Relaxed structures: GeSi3

Films of GeSi3 with (100) faces were cut to different thicknesses. Hydrogen caps every broken bond. Indices refer to the conventional cell of the ordered crystal (Pmmn). On the cubic axes of the simpler crystal in which Si and Ge aren't told apart, (100) is of the type {110}. The in-plane lattice was held at the bulk's, and all atoms relaxed.

GeSi3 (Pmmn), relaxed in HSE06:
{"group": "Pmmn", "origin": 2, "cell": {"a": 3.888, "b": 7.775, "c": 5.486}, "sites": [["Ge", "2a", 0.25, 0.25, 0.6222], ["Si", "2b", 0.25, 0.75, 0.633], ["Si", "4e", 0.25, 0.5017, 0.8777]]}

The (100) surface of GeSi3 (Pmmn), 5.8 Å film, hydrogen-capped, relaxed in HSE06:
20
Lattice="7.7746 0 0 0 5.4863 0 0 0 19.417" pbc="T T F"
H 3.887 2.543 6.516
H 1.954 0.184 6.588
H 5.821 0.184 6.588
H 0 2.602 6.554
Ge 3.887 3.419 7.782
Si 0 3.468 7.77
Si 1.931 4.791 7.795
Si 5.843 4.791 7.795
Si 1.953 0.662 9.708
Si 5.821 0.662 9.708
Si 3.887 1.999 9.708
Ge 0 2.063 9.708
Ge 3.887 3.419 11.635
Si 0 3.468 11.646
Si 1.931 4.791 11.622
Si 5.843 4.791 11.622
H 1.954 0.184 12.829
H 5.821 0.184 12.829
H 3.887 2.543 12.901
H 0 2.602 12.863

The (100) surface of GeSi3 (Pmmn), 5.8 Å film, hydrogen-capped, relaxed in PBEsol:
20
Lattice="7.7662 0 0 0 5.4731 0 0 0 19.417" pbc="T T F"
H 3.883 2.524 6.517
H 1.956 0.199 6.582
H 5.81 0.199 6.582
H 0 2.576 6.55
Ge 3.883 3.41 7.787
Si 0 3.458 7.772
Si 1.93 4.78 7.797
Si 5.836 4.78 7.797
Si 1.95 0.661 9.708
Si 5.816 0.661 9.708
Si 3.883 1.996 9.708
Ge 0 2.06 9.708
Ge 3.883 3.41 11.63
Si 0 3.458 11.645
Si 1.93 4.78 11.62
Si 5.836 4.78 11.62
H 1.956 0.199 12.835
H 5.81 0.199 12.835
H 3.883 2.524 12.9
H 0 2.576 12.867

The (100) surface of GeSi3 (Pmmn), 5.8 Å film, hydrogen-capped, relaxed in r2SCAN:
20
Lattice="7.7748 0 0 0 5.4848 0 0 0 19.417" pbc="T T F"
H 3.887 2.547 6.524
H 1.955 0.183 6.589
H 5.819 0.183 6.589
H 0 2.596 6.558
Ge 3.887 3.421 7.787
Si 0 3.464 7.772
Si 1.932 4.789 7.797
Si 5.843 4.789 7.797
Si 1.953 0.664 9.708
Si 5.822 0.664 9.708
Si 3.887 2.001 9.708
Ge 0 2.062 9.708
Ge 3.887 3.421 11.629
Si 0 3.464 11.645
Si 1.932 4.789 11.62
Si 5.843 4.789 11.62
H 1.955 0.183 12.828
H 5.819 0.183 12.828
H 3.887 2.547 12.893
H 0 2.596 12.859

The (100) surface of GeSi3 (Pmmn), 7.8 Å film, hydrogen-capped, relaxed in HSE06:
24
Lattice="7.7746 0 0 0 5.4863 0 0 0 21.3589" pbc="T T F"
H 0 2.62 6.548
H 3.887 2.564 6.506
H 1.952 0.201 6.595
H 5.823 0.201 6.595
Ge 3.887 3.433 7.777
Si 0 3.48 7.769
Si 1.931 4.804 7.8
Si 5.844 4.804 7.8
Si 1.955 0.673 9.716
Si 5.82 0.673 9.716
Si 3.887 2.013 9.703
Ge 0 2.074 9.708
Si 1.932 4.813 11.643
Si 5.842 4.813 11.643
Ge 3.887 3.412 11.651
Si 0 3.473 11.656
Si 1.956 0.683 13.559
Si 5.818 0.683 13.559
Si 3.887 2.006 13.59
Ge 0 2.053 13.582
H 3.887 2.866 14.811
H 1.936 5.285 14.764
H 5.839 5.285 14.764
H 0 2.922 14.853

The (100) surface of GeSi3 (Pmmn), 7.8 Å film, hydrogen-capped, relaxed in PBEsol:
24
Lattice="7.7662 0 0 0 5.4731 0 0 0 21.3589" pbc="T T F"
H 3.883 2.544 6.508
H 0 2.596 6.544
H 1.953 0.216 6.591
H 5.813 0.216 6.591
Ge 3.883 3.424 7.784
Si 0 3.47 7.772
Si 1.93 4.793 7.803
Si 5.837 4.793 7.803
Si 1.952 0.672 9.718
Si 5.814 0.672 9.718
Si 3.883 2.009 9.705
Ge 0 2.07 9.709
Ge 3.883 3.403 11.65
Si 1.931 4.801 11.641
Si 5.835 4.801 11.641
Si 0 3.464 11.654
Si 1.953 0.68 13.556
Si 5.813 0.68 13.556
Ge 0 2.049 13.575
Si 3.883 2.003 13.587
H 3.883 2.878 14.815
H 1.93 5.258 14.768
H 5.836 5.258 14.768
H 0 2.929 14.851

The (100) surface of GeSi3 (Pmmn), 7.8 Å film, hydrogen-capped, relaxed in r2SCAN:
24
Lattice="7.7748 0 0 0 5.4848 0 0 0 21.3589" pbc="T T F"
H 3.887 2.565 6.515
H 1.953 0.199 6.595
H 5.822 0.199 6.595
H 0 2.613 6.552
Ge 3.887 3.434 7.783
Si 0 3.476 7.771
Si 1.931 4.801 7.801
Si 5.844 4.801 7.801
Si 1.954 0.674 9.716
Si 5.82 0.674 9.716
Si 3.887 2.014 9.704
Ge 0 2.073 9.708
Si 1.933 4.811 11.643
Si 5.842 4.811 11.643
Ge 3.887 3.412 11.651
Si 0 3.471 11.655
Si 1.956 0.683 13.558
Si 5.819 0.683 13.558
Si 3.887 2.008 13.588
Ge 0 2.05 13.576
H 0 2.919 14.844
H 3.887 2.871 14.807
H 1.934 5.286 14.764
H 5.84 5.286 14.764

The (100) surface of GeSi3 (Pmmn), 9.7 Å film, hydrogen-capped, relaxed in HSE06:
28
Lattice="7.7746 0 0 0 5.4863 0 0 0 23.3009" pbc="T T F"
H 0 2.614 6.54
H 3.887 2.555 6.501
H 1.953 0.193 6.6
H 5.821 0.193 6.6
Ge 3.887 3.421 7.775
Si 0 3.47 7.765
Si 1.931 4.792 7.802
Si 5.843 4.792 7.802
Si 1.955 0.661 9.72
Si 5.819 0.661 9.72
Si 3.887 2.001 9.701
Ge 0 2.061 9.702
Ge 3.887 3.4 11.65
Si 0 3.46 11.65
Si 1.931 4.802 11.65
Si 5.844 4.802 11.65
Si 1.955 0.661 13.581
Si 5.819 0.661 13.581
Si 3.887 2.001 13.6
Ge 0 2.061 13.598
Ge 3.887 3.421 15.526
Si 0 3.47 15.536
Si 1.931 4.792 15.499
Si 5.843 4.792 15.499
H 1.953 0.193 16.701
H 5.821 0.193 16.701
H 0 2.614 16.76
H 3.887 2.555 16.8

The (100) surface of GeSi3 (Pmmn), 9.7 Å film, hydrogen-capped, relaxed in PBEsol:
28
Lattice="7.7662 0 0 0 5.4731 0 0 0 23.3009" pbc="T T F"
H 3.883 2.535 6.504
H 0 2.59 6.538
H 1.954 0.208 6.598
H 5.812 0.208 6.598
Ge 3.883 3.412 7.782
Si 0 3.459 7.769
Si 1.93 4.781 7.807
Si 5.836 4.781 7.807
Si 1.953 0.66 9.724
Si 5.814 0.66 9.724
Si 3.883 1.997 9.705
Ge 0 2.057 9.706
Ge 3.883 3.393 11.65
Si 0 3.451 11.65
Si 1.929 4.79 11.65
Si 5.837 4.79 11.65
Si 1.953 0.66 13.577
Si 5.814 0.66 13.577
Si 3.883 1.997 13.596
Ge 0 2.057 13.595
Ge 3.883 3.412 15.519
Si 0 3.459 15.532
Si 1.93 4.781 15.494
Si 5.836 4.781 15.494
H 1.954 0.208 16.703
H 5.812 0.208 16.703
H 3.883 2.535 16.796
H 0 2.59 16.763

The (100) surface of GeSi3 (Pmmn), 9.7 Å film, hydrogen-capped, relaxed in r2SCAN:
28
Lattice="7.7748 0 0 0 5.4848 0 0 0 23.3009" pbc="T T F"
H 0 2.608 6.545
H 3.887 2.557 6.511
H 1.954 0.191 6.6
H 5.821 0.191 6.6
Ge 3.887 3.423 7.78
Si 0 3.466 7.768
Si 1.932 4.79 7.803
Si 5.843 4.79 7.803
Si 1.955 0.663 9.72
Si 5.82 0.663 9.72
Si 3.887 2.003 9.702
Ge 0 2.061 9.704
Ge 3.887 3.401 11.65
Si 0 3.457 11.65
Si 1.931 4.801 11.65
Si 5.844 4.801 11.65
Si 1.955 0.663 13.581
Si 5.82 0.663 13.581
Si 3.887 2.003 13.599
Ge 0 2.061 13.597
Ge 3.887 3.423 15.52
Si 0 3.466 15.533
Si 1.932 4.79 15.498
Si 5.843 4.79 15.498
H 1.954 0.191 16.701
H 5.821 0.191 16.701
H 0 2.608 16.755
H 3.887 2.557 16.79

The (100) surface of GeSi3 (Pmmn), 11.7 Å film, hydrogen-capped, relaxed in HSE06:
32
Lattice="7.7746 0 0 0 5.4863 0 0 0 25.2429" pbc="T T F"
H 0 2.629 6.537
H 3.887 2.571 6.496
H 1.953 0.208 6.603
H 5.821 0.208 6.603
Ge 3.887 3.433 7.772
Si 0 3.482 7.763
Si 1.931 4.804 7.804
Si 5.843 4.804 7.804
Si 1.955 0.673 9.723
Si 5.819 0.673 9.723
Si 3.887 2.012 9.698
Ge 0 2.074 9.7
Ge 3.887 3.413 11.646
Si 0 3.472 11.648
Si 1.931 4.814 11.654
Si 5.844 4.814 11.654
Si 1.957 0.672 13.588
Si 5.818 0.672 13.588
Si 3.887 2.014 13.595
Ge 0 2.073 13.597
Ge 3.887 3.413 15.543
Si 0 3.474 15.545
Si 1.932 4.813 15.52
Si 5.842 4.813 15.52
Si 1.956 0.682 17.439
Si 5.819 0.682 17.439
Si 3.887 2.004 17.48
Ge 0 2.053 17.47
H 1.934 5.278 18.639
H 5.841 5.278 18.639
H 0 2.916 18.746
H 3.887 2.857 18.706

The (100) surface of GeSi3 (Pmmn), 11.7 Å film, hydrogen-capped, relaxed in PBEsol:
32
Lattice="7.7662 0 0 0 5.4731 0 0 0 25.2429" pbc="T T F"
H 0 2.605 6.535
H 3.883 2.551 6.501
H 1.955 0.223 6.602
H 5.811 0.223 6.602
Ge 3.883 3.424 7.781
Si 0 3.472 7.768
Si 1.93 4.793 7.81
Si 5.836 4.793 7.81
Si 1.952 0.671 9.728
Si 5.814 0.671 9.728
Si 3.883 2.008 9.703
Ge 0 2.069 9.705
Ge 3.883 3.406 11.648
Si 0 3.463 11.65
Si 1.929 4.802 11.656
Si 5.837 4.802 11.656
Si 1.954 0.671 13.587
Si 5.812 0.671 13.587
Si 3.883 2.01 13.593
Ge 0 2.068 13.595
Ge 3.883 3.404 15.538
Si 0 3.465 15.54
Si 1.931 4.802 15.515
Si 5.835 4.802 15.515
Si 1.953 0.68 17.432
Si 5.813 0.68 17.432
Ge 0 2.049 17.462
Si 3.883 2.001 17.474
H 1.928 5.25 18.64
H 5.838 5.25 18.64
H 0 2.922 18.742
H 3.883 2.868 18.707

The (100) surface of GeSi3 (Pmmn), 11.7 Å film, hydrogen-capped, relaxed in r2SCAN:
32
Lattice="7.7748 0 0 0 5.4848 0 0 0 25.2429" pbc="T T F"
H 0 2.622 6.542
H 3.887 2.572 6.507
H 1.955 0.205 6.603
H 5.82 0.205 6.603
Ge 3.887 3.434 7.778
Si 0 3.478 7.766
Si 1.932 4.802 7.805
Si 5.843 4.802 7.805
Si 1.954 0.674 9.722
Si 5.82 0.674 9.722
Si 3.887 2.014 9.7
Ge 0 2.072 9.702
Ge 3.887 3.413 11.647
Si 0 3.468 11.649
Si 1.931 4.812 11.654
Si 5.844 4.812 11.654
Si 1.957 0.673 13.589
Si 5.818 0.673 13.589
Si 3.887 2.017 13.594
Ge 0 2.071 13.596
Ge 3.887 3.413 15.541
Si 0 3.471 15.543
Si 1.933 4.811 15.521
Si 5.842 4.811 15.521
Si 1.956 0.683 17.438
Si 5.819 0.683 17.438
Si 3.887 2.007 17.477
Ge 0 2.05 17.464
H 1.933 5.28 18.64
H 5.842 5.28 18.64
H 0 2.913 18.736
H 3.887 2.863 18.701
